Relaxed structures: Mg8SiSn3

In Mg8SiSn3, one Sn atom in 6 was replaced by Ga, In or Bi. All runs used one cell of 24 atoms, in which the atoms and the lattice relaxed.

Mg8SiSn3 (Pm-3m), relaxed in r2SCAN:
{"group": "Pm-3m", "cell": {"a": 6.656}, "sites": [["Mg", "8g", 0.2445, 0.2445, 0.2445], ["Si", "1a", 0, 0, 0], ["Sn", "3c", 0, 0.5, 0.5]]}

Mg8SiSn3 (Pm-3m), relaxed in r2SCAN+SOC:
{"group": "Pm-3m", "cell": {"a": 6.654}, "sites": [["Mg", "8g", 0.2445, 0.2445, 0.2445], ["Si", "1a", 0, 0, 0], ["Sn", "3c", 0, 0.5, 0.5]]}

Ga substituting for Sn in Mg8SiSn3 (Pm-3m), 1 in 6, relaxed in r2SCAN:
{"group": "I4/mmm", "cell": {"a": 9.361, "c": 13.235}, "sites": [["Ga", "2b", 0, 0, 0.5], ["Mg", "16n", 0, 0.2466, 0.3821], ["Mg", "16n", 0, 0.2578, 0.1225], ["Si", "4c", 0, 0.5, 0], ["Sn", "2a", 0, 0, 0], ["Sn", "8f", 0.25, 0.25, 0.25]]}

Ga substituting for Sn in Mg8SiSn3 (Pm-3m), 1 in 6, relaxed in PBEsol:
{"group": "I4/mmm", "cell": {"a": 9.336, "c": 13.203}, "sites": [["Ga", "2b", 0, 0, 0.5], ["Mg", "16n", 0, 0.2467, 0.3822], ["Mg", "16n", 0, 0.258, 0.1225], ["Si", "4c", 0, 0.5, 0], ["Sn", "2a", 0, 0, 0], ["Sn", "8f", 0.25, 0.25, 0.25]]}

Ga substituting for Sn in Mg8SiSn3 (Pm-3m), 1 in 6, relaxed in r2SCAN+SOC:
{"group": "I4/mmm", "cell": {"a": 9.352, "c": 13.248}, "sites": [["Ga", "2b", 0, 0, 0.5], ["Mg", "16n", 0, 0.2459, 0.3822], ["Mg", "16n", 0, 0.2582, 0.1225], ["Si", "4c", 0, 0.5, 0], ["Sn", "2a", 0, 0, 0], ["Sn", "8f", 0.25, 0.25, 0.25]]}

In substituting for Sn in Mg8SiSn3 (Pm-3m), 1 in 6, relaxed in r2SCAN:
{"group": "I4/mmm", "cell": {"a": 9.438, "c": 13.26}, "sites": [["In", "2b", 0, 0, 0.5], ["Mg", "16n", 0, 0.2537, 0.38], ["Mg", "16n", 0, 0.2561, 0.1225], ["Si", "4c", 0, 0.5, 0], ["Sn", "2a", 0, 0, 0], ["Sn", "8f", 0.25, 0.25, 0.25]]}

In substituting for Sn in Mg8SiSn3 (Pm-3m), 1 in 6, relaxed in PBEsol:
{"group": "I4/mmm", "cell": {"a": 9.414, "c": 13.217}, "sites": [["In", "2b", 0, 0, 0.5], ["Mg", "16n", 0, 0.2537, 0.3801], ["Mg", "16n", 0, 0.2564, 0.1225], ["Si", "4c", 0, 0.5, 0], ["Sn", "2a", 0, 0, 0], ["Sn", "8f", 0.25, 0.25, 0.25]]}

In substituting for Sn in Mg8SiSn3 (Pm-3m), 1 in 6, relaxed in r2SCAN+SOC:
{"group": "I4/mmm", "cell": {"a": 9.428, "c": 13.276}, "sites": [["In", "2b", 0, 0, 0.5], ["Mg", "16n", 0, 0.2531, 0.38], ["Mg", "16n", 0, 0.2563, 0.1225], ["Si", "4c", 0, 0.5, 0], ["Sn", "2a", 0, 0, 0], ["Sn", "8f", 0.25, 0.25, 0.25]]}

Bi substituting for Sn in Mg8SiSn3 (Pm-3m), 1 in 6, relaxed in r2SCAN:
{"group": "I4/mmm", "cell": {"a": 9.484, "c": 13.243}, "sites": [["Bi", "2b", 0, 0, 0.5], ["Mg", "16n", 0, 0.2541, 0.1218], ["Mg", "16n", 0, 0.2658, 0.3745], ["Si", "4c", 0, 0.5, 0], ["Sn", "2a", 0, 0, 0], ["Sn", "8f", 0.25, 0.25, 0.25]]}

Bi substituting for Sn in Mg8SiSn3 (Pm-3m), 1 in 6, relaxed in PBEsol:
{"group": "I4/mmm", "cell": {"a": 9.462, "c": 13.206}, "sites": [["Bi", "2b", 0, 0, 0.5], ["Mg", "16n", 0, 0.2543, 0.1218], ["Mg", "16n", 0, 0.2659, 0.3746], ["Si", "4c", 0, 0.5, 0], ["Sn", "2a", 0, 0, 0], ["Sn", "8f", 0.25, 0.25, 0.25]]}

Bi substituting for Sn in Mg8SiSn3 (Pm-3m), 1 in 6, relaxed in r2SCAN+SOC:
{"group": "I4/mmm", "cell": {"a": 9.481, "c": 13.238}, "sites": [["Bi", "2b", 0, 0, 0.5], ["Mg", "16n", 0, 0.2541, 0.1218], ["Mg", "16n", 0, 0.2658, 0.3745], ["Si", "4c", 0, 0.5, 0], ["Sn", "2a", 0, 0, 0], ["Sn", "8f", 0.25, 0.25, 0.25]]}
